Relaxed structures: Pt4TeS3Se4

One point defect at a time was put into Pt4TeS3Se4: Se vacancy (site 1 of 2); Se vacancy (site 2 of 2); Pt-on-Se antisite (site 2 of 2). The perfect cell has 36 atoms. Its lattice was held, and the atoms relaxed.

Pt4TeS3Se4 (P3), relaxed in PBEsol (VASP):
{"group": "P3", "cell": {"a": 7.437, "c": 4.921}, "sites": [["Pt", "1b", "1/3", "2/3", 0.0145], ["Pt", "3d", 0.3423, 0.171, 0.0017], ["S", "3d", 0.5031, 0.0062, 0.2373], ["Se", "1c", "2/3", "1/3", 0.7094], ["Se", "3d", 0.1672, 0.8325, 0.7532], ["Te", "1a", 0, 0, 0.2993]]}

A neutral Se vacancy (site 1 of 2) in Pt4TeS3Se4 (P3), 36-atom cell, relaxed in PBEsol (VASP):
35
Lattice="-3.7185 -6.4406 -4.9208 3.7185 -6.4406 4.9208 -7.437 0 4.9208" pbc="T T T"
Te -3.693 -6.407 -1.487
S -1.884 -9.628 -1.18
S -7.465 -6.437 -1.162
S -1.874 -3.196 -1.147
Pt -1.82 -7.566 0.006
Pt -5.624 -7.512 -0.031
Pt -3.717 -4.216 -0.001
Pt -1.891 -1.101 0.008
Se -1.829 -11.797 1.21
Se -3.738 -8.58 1.217
Se -1.854 -5.372 1.219
Se -5.63 -5.325 1.198
Se 0.066 -2.137 1.21
Se -0.01 -8.66 1.443
Se -7.448 -8.529 1.383
Se -3.703 -2.14 1.44
Te -3.729 -6.455 3.466
S -1.769 -9.608 3.74
S -5.562 -3.253 3.728
S -5.619 -9.693 3.796
S -7.442 -6.507 3.776
S 0.011 -6.469 3.779
S -1.904 -3.19 3.755
Pt -3.777 -10.763 4.824
Pt -7.426 -10.686 4.886
Pt -5.631 -7.566 4.931
Pt -1.805 -7.549 4.918
Pt -7.423 -4.305 4.858
Pt -0.006 -4.286 4.862
Pt -3.738 -4.227 4.908
Pt -5.495 -1.084 4.857
Se -3.731 -8.654 6.119
Se -5.587 -5.377 6.141
Se -1.866 -5.359 6.142
Te -3.683 -6.427 8.404

A neutral Se vacancy (site 2 of 2) in Pt4TeS3Se4 (P3), 36-atom cell, relaxed in PBEsol (VASP):
{"group": "R3", "cell": {"a": 12.881, "c": 14.762}, "sites": [["Pt", "9b", 0.0013, 0.6679, 0.3377], ["Pt", "9b", 0.0015, 0.1593, 0.6707], ["Pt", "9b", 0.1632, 0.0005, 0.0004], ["Pt", "9b", 0.1639, 0.0007, 0.3324], ["S", "9b", 0.0002, 0.8362, 0.0781], ["S", "9b", 0.0009, 0.8374, 0.4102], ["S", "9b", 0.1628, 0.1612, 0.7465], ["Se", "3a", 0, 0, 0.2357], ["Se", "3a", 0, 0, 0.9036], ["Se", "9b", 0.0006, 0.5018, 0.5837], ["Se", "9b", 0.0053, 0.5042, 0.2528], ["Se", "9b", 0.1663, 0.3396, 0.2503], ["Te", "9b", 0.0026, 0.3335, 0.1006]]}

A neutral Pt-on-Se antisite (site 2 of 2) in Pt4TeS3Se4 (P3), 36-atom cell, relaxed in PBEsol (VASP):
{"group": "R3", "cell": {"a": 12.881, "c": 14.762}, "sites": [["Pt", "3a", 0, 0, 0.5468], ["Pt", "9b", 0, 0.6674, 0.6736], ["Pt", "9b", 0.0008, 0.1627, 0.3354], ["Pt", "9b", 0.1599, 0.0003, 0.6627], ["Pt", "9b", 0.1634, 0.0006, 0.002], ["S", "9b", 0.0004, 0.8356, 0.0802], ["S", "9b", 0.1519, 0.1513, 0.4198], ["S", "9b", 0.1604, 0.1602, 0.741], ["Se", "3a", 0, 0, 0.2383], ["Se", "3a", 0, 0, 0.906], ["Se", "9b", 0.0003, 0.5017, 0.9174], ["Se", "9b", 0.0005, 0.5012, 0.2501], ["Se", "9b", 0.166, 0.8318, 0.9208], ["Te", "9b", 0.0042, 0.3364, 0.4333]]}
